Relaxed structures: Rb2PdSe2

In Rb2PdSe2, one Rb atom in 16 was replaced by Cs or Ba. All runs used one cell of 40 atoms, in which the atoms and the lattice relaxed.

Cs substituting for Rb in Rb2PdSe2 (Immm), 1 in 16, relaxed in r2SCAN:
{"group": "Fmm2", "cell": {"a": 15.239, "b": 15.363, "c": 20.376}, "sites": [["Cs", "4a", 0, 0, 0.8478], ["Pd", "8b", 0.25, 0.25, 0.2491], ["Pd", "8c", 0, 0.2498, 0.7496], ["Pd", "8d", 0.125, 0, 0.4994], ["Pd", "8d", 0.125, 0, 0.002], ["Rb", "4a", 0, 0, 0.1549], ["Rb", "4a", 0, 0, 0.3473], ["Rb", "4a", 0, 0, 0.652], ["Rb", "8d", 0.2494, 0, 0.3468], ["Rb", "8d", 0.2494, 0, 0.1521], ["Rb", "16e", 0.1247, 0.2495, 0.9026], ["Rb", "16e", 0.1254, 0.2499, 0.5972], ["Se", "8c", 0, 0.1062, 0.4996], ["Se", "8c", 0, 0.1065, 0.0047], ["Se", "16e", 0.125, 0.144, 0.2501], ["Se", "16e", 0.1257, 0.1443, 0.7487], ["Se", "16e", 0.25, 0.1061, 0.9993]]}

Cs substituting for Rb in Rb2PdSe2 (Immm), 1 in 16, relaxed in PBEsol:
{"group": "Fmm2", "cell": {"a": 15.016, "b": 15.183, "c": 20.209}, "sites": [["Cs", "4a", 0, 0, 0.1525], ["Pd", "8b", 0.25, 0.25, 0.2508], ["Pd", "8c", 0, 0.125, 0.5005], ["Pd", "8c", 0, 0.125, 0.9983], ["Pd", "8d", 0.2496, 0, 0.2502], ["Rb", "4a", 0, 0, 0.3481], ["Rb", "4a", 0, 0, 0.6526], ["Rb", "4a", 0, 0, 0.8456], ["Rb", "8c", 0, 0.2495, 0.8479], ["Rb", "8c", 0, 0.2495, 0.653], ["Rb", "16e", 0.2495, 0.1248, 0.0975], ["Rb", "16e", 0.2499, 0.1253, 0.4027], ["Se", "8d", 0.1065, 0, 0.5004], ["Se", "8d", 0.1068, 0, 0.9959], ["Se", "16e", 0.1064, 0.25, 0.0006], ["Se", "16e", 0.1438, 0.1249, 0.75], ["Se", "16e", 0.1438, 0.1257, 0.251]]}

Ba substituting for Rb in Rb2PdSe2 (Immm), 1 in 16, relaxed in r2SCAN:
{"group": "Fmm2", "cell": {"a": 15.274, "b": 15.307, "c": 20.154}, "sites": [["Ba", "4a", 0, 0, 0.1538], ["Pd", "8b", 0.25, 0.25, 0.2477], ["Pd", "8c", 0, 0.1245, 0.0047], ["Pd", "8c", 0, 0.1251, 0.4992], ["Pd", "8d", 0.2464, 0, 0.2479], ["Rb", "4a", 0, 0, 0.351], ["Rb", "4a", 0, 0, 0.6533], ["Rb", "4a", 0, 0, 0.8525], ["Rb", "8c", 0, 0.2408, 0.6519], ["Rb", "8c", 0, 0.2493, 0.8455], ["Rb", "16e", 0.2454, 0.1272, 0.5968], ["Rb", "16e", 0.2482, 0.1247, 0.4018], ["Se", "8d", 0.1069, 0, 0.5004], ["Se", "8d", 0.108, 0, 0.0096], ["Se", "16e", 0.1064, 0.2489, 0.9986], ["Se", "16e", 0.1391, 0.1244, 0.246], ["Se", "16e", 0.1447, 0.1222, 0.7507]]}

Ba substituting for Rb in Rb2PdSe2 (Immm), 1 in 16, relaxed in PBEsol:
{"group": "Fmm2", "cell": {"a": 14.931, "b": 15.237, "c": 20.007}, "sites": [["Ba", "4a", 0, 0, 0.1539], ["Pd", "8b", 0.25, 0.25, 0.2477], ["Pd", "8c", 0, 0.1244, 0.005], ["Pd", "8c", 0, 0.1253, 0.499], ["Pd", "8d", 0.2458, 0, 0.2478], ["Rb", "4a", 0, 0, 0.3509], ["Rb", "4a", 0, 0, 0.653], ["Rb", "4a", 0, 0, 0.8528], ["Rb", "8c", 0, 0.2414, 0.6517], ["Rb", "8c", 0, 0.2492, 0.8456], ["Rb", "16e", 0.2453, 0.1271, 0.5969], ["Rb", "16e", 0.248, 0.1247, 0.4016], ["Se", "8d", 0.1071, 0, 0.5002], ["Se", "8d", 0.1083, 0, 0.0101], ["Se", "16e", 0.1068, 0.2488, 0.9985], ["Se", "16e", 0.1388, 0.1249, 0.246], ["Se", "16e", 0.1446, 0.1222, 0.7506]]}
